Computed properties of Ba4AsBr5 (Immm)

The starting structure is a calculated one from the Alexandria database (agm003655733).

Our DFT code relaxed the cell in r2SCAN, with our DFT code's soft PAW datasets, plane waves to 500 eV, Gaussian smearing of 0.02 eV. That geometry also served for the hybrid HSE06 (our DFT code). A copy was also relaxed with PBEsol (our DFT code) and the machine-learned potential MACE-MPA-0+D3(BJ).

Computing times, on virtual CPUs of a shared AMD EPYC server
Method | k-points | One run
r2SCAN (our DFT code) | 5×5×5 | 81 s on 1 CPU
r2SCAN (GPAW) | 5×5×5 | not given
PBEsol (our DFT code) | 5×5×5 | 52 s on 1 CPU
r2SCAN+rVV10 (our DFT code) | 5×5×5 | 33 s on 2 CPUs
HSE06 (our DFT code) | 3×3×3 | 43 s on 2 CPUs
HSE03 (our DFT code) | 3×3×3 | 42 s on 2 CPUs
HSE06 (VASP) | 3×3×3 | not given
MACE-MPA-0+D3(BJ) | n/a | under 1 s on 1 CPU
One run is the wall time to compute the 10-atom cell from scratch, at fixed geometry with those k-points, plus any analysis of its bands, orbitals and charges, which differs between methods.

The formation energy's elemental references include the Br2 molecule.

Property | r2SCAN | HSE06 | PBEsol | MACE-MPA-0+D3(BJ)
Band gap (eV) | 1.81 | 2.24 | 1.43 | n/a
Formation energy (eV/atom) | −2.349 | n/a | −2.083 | −2.173
Volume per atom (Å³) | 40.65 | n/a | 38.82 | 39.39
Bulk modulus (GPa) | n/a | n/a | 23 | 23
Harmonic-mean electron mass (m_e) | 0.502 | n/a | 0.466 | n/a
Shear modulus (GPa) | n/a | n/a | 11 | 11
Debye temperature from elasticity (K) | n/a | n/a | 158 | 158
Highest TO phonon at Γ (cm⁻¹) | n/a | n/a | 137 | 139

In r2SCAN the gap is indirect; the valence edge is mainly As p; the conduction edge is mainly Ba d. GLLB-SC in the program GPAW has no result, as it didn't converge within the allowed steps.

At 0 K, PBEsol finds no imaginary vibration at the zone centre.

The crystal is orthorhombic (Immm). Its primitive cell in POSCAR format:
Ba4AsBr5
1.0
-4.9237 0 0
0 8.8776 0
2.4618 -4.4388 -9.3008
As Br Ba
1 5 4
Direct
0.5 0.5 0
0.5 0 0
0.8265 0.079 0.6529
0.1735 0.921 0.3471
0.8265 0.5739 0.6529
0.1735 0.4261 0.3471
0 0.2566 0
0 0.7434 0
0.6811 0.6811 0.3622
0.3189 0.3189 0.6378